Crystal record: BaSr2MgSb2O (I4mm)

This crystal was derived from BaSr2CaSb2O (I4mm) by replacing Ca by Mg.

Method
r2SCAN: meta-GGA DFT (VASP), gave the structure
PBEsol: plane-wave DFT (Quantum ESPRESSO), relaxed for itself
v2-sregTM: meta-GGA DFT (VASP), at the r2SCAN geometry

Computing times, on virtual CPUs of a shared Intel Xeon server
Method | k-points | One run
r2SCAN (VASP) | 8×8×8 | not given
r2SCAN (GPAW) | 8×8×8 | 25 min on 8 CPUs
PBEsol (Quantum ESPRESSO) | 8×8×8 | not given
SCAN (VASP) | 8×8×8 | not given
v2-sregTM (VASP) | 8×8×8 | not given
SCAN0 (VASP) | 4×4×4 | not given
HSE06 (VASP) | 8×8×8 | not given
One run is the wall time to compute the 7-atom cell from scratch, at fixed geometry with those k-points, plus any analysis of its bands, orbitals and charges, which differs between methods. HSE06 (VASP) takes its exact exchange from every second k-point along each axis.

A machine-learned potential finds that this structure, once disturbed, distorts and gains at least 17 meV per atom. Spin-orbit coupling is left out of the properties listed below, though the crystal holds Sb. v2-sregTM is a simplified and regularised form of Tao and Mo's meta-GGA. v2-sregTM typically makes a semiconductor's gap 0.9 eV too narrow.

Structure
The crystal is tetragonal (I4mm). Its primitive cell in extended XYZ format, in Å:
7
Lattice="0 -4.984 0 -4.984 0 0 2.492 -2.492 -8.5536" pbc="T T T"
O -2.492 -2.492 -4.904
Mg -2.492 -2.492 -2.877
Sr -2.492 -4.984 -5.379
Sr 0 -2.492 -5.379
Sb 0 -4.984 -7.899
Sb 0 -4.984 -3.23
Ba 0 -4.984 -0.051

Properties
Property | Method and value
Band gap (eV) | r2SCAN gives 1.31, PBEsol gives 0.94, v2-sregTM gives 1.12
Formation energy (eV/atom) | r2SCAN gives −1.528, PBEsol gives −1.364
Volume per atom (Å³) | r2SCAN gives 30.35, PBEsol gives 29.07
Harmonic-mean electron mass (m_e) | r2SCAN gives 0.154, PBEsol gives 0.123, v2-sregTM gives 0.146

In r2SCAN the gap is direct; the valence edge is mainly Sb p; the conduction edge is mainly Sb s and Mg s. SCAN0 typically makes a semiconductor's gap 0.7 eV too wide. The hybrid SCAN0 in the program VASP disagrees on the band gap, giving 2.24 eV. The machine-learned potential MACE-MPA-0 has no result, as it relaxes the crystal to another structure.